Relaxed structures: AgNbSe3

In AgNbSe3, every Nb atom was replaced by Sb or Ta. Each began in the structure of AgNbSe3, and the atoms and the lattice relaxed within its symmetry.

AgNbSe3 (Cmcm), relaxed in HSEsol:
{"group": "Cmcm", "cell": {"a": 3.491, "b": 14.631, "c": 8.077}, "sites": [["Ag", "4a", 0, 0, 0], ["Nb", "4c", 0, 0.2625, 0.75], ["Se", "4c", 0, 0.1018, 0.25], ["Se", "8f", 0, 0.3284, 0.0678]]}

AgNbSe3 (Cmcm), relaxed in HSE06:
{"group": "Cmcm", "cell": {"a": 3.531, "b": 14.925, "c": 8.126}, "sites": [["Ag", "4a", 0, 0, 0], ["Nb", "4c", 0, 0.2629, 0.75], ["Se", "4c", 0, 0.1029, 0.25], ["Se", "8f", 0, 0.3266, 0.0688]]}

AgSbSe3 (Cmcm), relaxed in PBEsol:
{"group": "Cmcm", "cell": {"a": 4.012, "b": 14.087, "c": 8.416}, "sites": [["Ag", "4a", 0, 0, 0], ["Sb", "4c", 0, 0.2596, 0.75], ["Se", "4c", 0, 0.1059, 0.25], ["Se", "8f", 0, 0.3761, 0.1053]]}

AgSbSe3 (Cmcm), relaxed in HSE06:
{"group": "Cmcm", "cell": {"a": 4.034, "b": 14.331, "c": 8.765}, "sites": [["Ag", "4a", 0, 0, 0], ["Sb", "4c", 0, 0.2575, 0.75], ["Se", "4c", 0, 0.1111, 0.25], ["Se", "8f", 0, 0.3734, 0.1152]]}

AgTaSe3 (Cmcm), relaxed in HSEsol:
{"group": "Cmcm", "cell": {"a": 3.497, "b": 14.616, "c": 8.083}, "sites": [["Ag", "4a", 0, 0, 0], ["Se", "4c", 0, 0.1024, 0.25], ["Se", "8f", 0, 0.3285, 0.0683], ["Ta", "4c", 0, 0.2622, 0.75]]}

AgTaSe3 (Cmcm), relaxed in HSE06:
{"group": "Cmcm", "cell": {"a": 3.537, "b": 14.899, "c": 8.134}, "sites": [["Ag", "4a", 0, 0, 0], ["Se", "4c", 0, 0.1037, 0.25], ["Se", "8f", 0, 0.3269, 0.0691], ["Ta", "4c", 0, 0.2625, 0.75]]}
